Relaxed structures: Ga2BAs3

Biaxial strain was applied to Ga2BAs3 in the (0001) plane. Positive strain is tensile. Indices refer to the conventional cell of the ordered crystal (P3m1). On the cubic axes of the simpler crystal in which B and Ga aren't told apart, (0001) is of the type {111}. The atoms and the rest of the lattice relaxed, so that the only stress is the imposed one.

Ga2BAs3 (P3m1), relaxed in PBE (GPAW):
{"group": "P3m1", "cell": {"a": 3.863, "c": 9.56}, "sites": [["As", "1a", 0, 0, 0.7764], ["As", "1b", "1/3", "2/3", 0.0608], ["As", "1c", "2/3", "1/3", 0.4197], ["B", "1a", 0, 0, 0.9941], ["Ga", "1b", "1/3", "2/3", 0.3211], ["Ga", "1c", "2/3", "1/3", 0.6779]]}

Ga2BAs3 (P3m1), relaxed in r2SCAN (GPAW):
{"group": "P3m1", "cell": {"a": 3.817, "c": 9.434}, "sites": [["As", "1a", 0, 0, 0.7747], ["As", "1b", "1/3", "2/3", 0.0622], ["As", "1c", "2/3", "1/3", 0.4196], ["B", "1a", 0, 0, 0.994], ["Ga", "1b", "1/3", "2/3", 0.3221], ["Ga", "1c", "2/3", "1/3", 0.6774]]}

Ga2BAs3 (P3m1), -1% biaxial strain in the (0001) plane, relaxed in PBE (GPAW):
{"group": "P3m1", "cell": {"a": 3.824, "c": 9.6}, "sites": [["As", "1a", 0, 0, 0.7773], ["As", "1b", "1/3", "2/3", 0.0609], ["As", "1c", "2/3", "1/3", 0.4204], ["B", "1a", 0, 0, 0.9942], ["Ga", "1b", "1/3", "2/3", 0.32], ["Ga", "1c", "2/3", "1/3", 0.6772]]}

Ga2BAs3 (P3m1), -1% biaxial strain in the (0001) plane, relaxed in PBEsol (VASP):
{"group": "P3m1", "cell": {"a": 3.761, "c": 9.448}, "sites": [["As", "1a", 0, 0, 0.7761], ["As", "1b", "1/3", "2/3", 0.0618], ["As", "1c", "2/3", "1/3", 0.4204], ["B", "1a", 0, 0, 0.9949], ["Ga", "1b", "1/3", "2/3", 0.3204], ["Ga", "1c", "2/3", "1/3", 0.6764]]}

Ga2BAs3 (P3m1), -1% biaxial strain in the (0001) plane, relaxed in r2SCAN (GPAW):
{"group": "P3m1", "cell": {"a": 3.779, "c": 9.473}, "sites": [["As", "1a", 0, 0, 0.7757], ["As", "1b", "1/3", "2/3", 0.0623], ["As", "1c", "2/3", "1/3", 0.4203], ["B", "1a", 0, 0, 0.9941], ["Ga", "1b", "1/3", "2/3", 0.321], ["Ga", "1c", "2/3", "1/3", 0.6767]]}

Ga2BAs3 (P3m1), +1% biaxial strain in the (0001) plane, relaxed in PBE (GPAW):
{"group": "P3m1", "cell": {"a": 3.902, "c": 9.521}, "sites": [["As", "1a", 0, 0, 0.7756], ["As", "1b", "1/3", "2/3", 0.0607], ["As", "1c", "2/3", "1/3", 0.419], ["B", "1a", 0, 0, 0.9941], ["Ga", "1b", "1/3", "2/3", 0.3221], ["Ga", "1c", "2/3", "1/3", 0.6786]]}

Ga2BAs3 (P3m1), +1% biaxial strain in the (0001) plane, relaxed in PBEsol (VASP):
{"group": "P3m1", "cell": {"a": 3.837, "c": 9.37}, "sites": [["As", "1a", 0, 0, 0.7743], ["As", "1b", "1/3", "2/3", 0.0615], ["As", "1c", "2/3", "1/3", 0.4189], ["B", "1a", 0, 0, 0.9949], ["Ga", "1b", "1/3", "2/3", 0.3225], ["Ga", "1c", "2/3", "1/3", 0.6779]]}

Ga2BAs3 (P3m1), +1% biaxial strain in the (0001) plane, relaxed in r2SCAN (GPAW):
{"group": "P3m1", "cell": {"a": 3.855, "c": 9.396}, "sites": [["As", "1a", 0, 0, 0.7738], ["As", "1b", "1/3", "2/3", 0.0621], ["As", "1c", "2/3", "1/3", 0.4189], ["B", "1a", 0, 0, 0.9939], ["Ga", "1b", "1/3", "2/3", 0.3232], ["Ga", "1c", "2/3", "1/3", 0.6781]]}

Ga2BAs3 (P3m1), +2% biaxial strain in the (0001) plane, relaxed in PBE (GPAW):
{"group": "P3m1", "cell": {"a": 3.94, "c": 9.484}, "sites": [["As", "1a", 0, 0, 0.7749], ["As", "1b", "1/3", "2/3", 0.0605], ["As", "1c", "2/3", "1/3", 0.4184], ["B", "1a", 0, 0, 0.9941], ["Ga", "1b", "1/3", "2/3", 0.3229], ["Ga", "1c", "2/3", "1/3", 0.6792]]}

Ga2BAs3 (P3m1), +2% biaxial strain in the (0001) plane, relaxed in PBEsol (VASP):
{"group": "P3m1", "cell": {"a": 3.875, "c": 9.332}, "sites": [["As", "1a", 0, 0, 0.7735], ["As", "1b", "1/3", "2/3", 0.0613], ["As", "1c", "2/3", "1/3", 0.4182], ["B", "1a", 0, 0, 0.995], ["Ga", "1b", "1/3", "2/3", 0.3234], ["Ga", "1c", "2/3", "1/3", 0.6787]]}

Ga2BAs3 (P3m1), +2% biaxial strain in the (0001) plane, relaxed in r2SCAN (GPAW):
{"group": "P3m1", "cell": {"a": 3.894, "c": 9.359}, "sites": [["As", "1a", 0, 0, 0.773], ["As", "1b", "1/3", "2/3", 0.062], ["As", "1c", "2/3", "1/3", 0.4182], ["B", "1a", 0, 0, 0.9938], ["Ga", "1b", "1/3", "2/3", 0.3242], ["Ga", "1c", "2/3", "1/3", 0.6788]]}

Ga2BAs3 (P3m1), +2% biaxial strain in the (0001) plane, other dimensions held, relaxed in PBE (GPAW):
{"group": "P3m1", "cell": {"a": 3.94, "c": 9.56}, "sites": [["As", "1a", 0, 0, 0.7753], ["As", "1b", "1/3", "2/3", 0.0606], ["As", "1c", "2/3", "1/3", 0.4188], ["B", "1a", 0, 0, 0.9936], ["Ga", "1b", "1/3", "2/3", 0.3226], ["Ga", "1c", "2/3", "1/3", 0.6791]]}

Ga2BAs3 (P3m1), +2% biaxial strain in the (0001) plane, other dimensions held, relaxed in PBEsol (VASP):
{"group": "P3m1", "cell": {"a": 3.875, "c": 9.41}, "sites": [["As", "1a", 0, 0, 0.774], ["As", "1b", "1/3", "2/3", 0.0615], ["As", "1c", "2/3", "1/3", 0.4186], ["B", "1a", 0, 0, 0.9945], ["Ga", "1b", "1/3", "2/3", 0.323], ["Ga", "1c", "2/3", "1/3", 0.6784]]}

Ga2BAs3 (P3m1), +2% biaxial strain in the (0001) plane, other dimensions held, relaxed in r2SCAN (GPAW):
{"group": "P3m1", "cell": {"a": 3.894, "c": 9.433}, "sites": [["As", "1a", 0, 0, 0.7734], ["As", "1b", "1/3", "2/3", 0.0622], ["As", "1c", "2/3", "1/3", 0.4186], ["B", "1a", 0, 0, 0.9933], ["Ga", "1b", "1/3", "2/3", 0.3238], ["Ga", "1c", "2/3", "1/3", 0.6786]]}
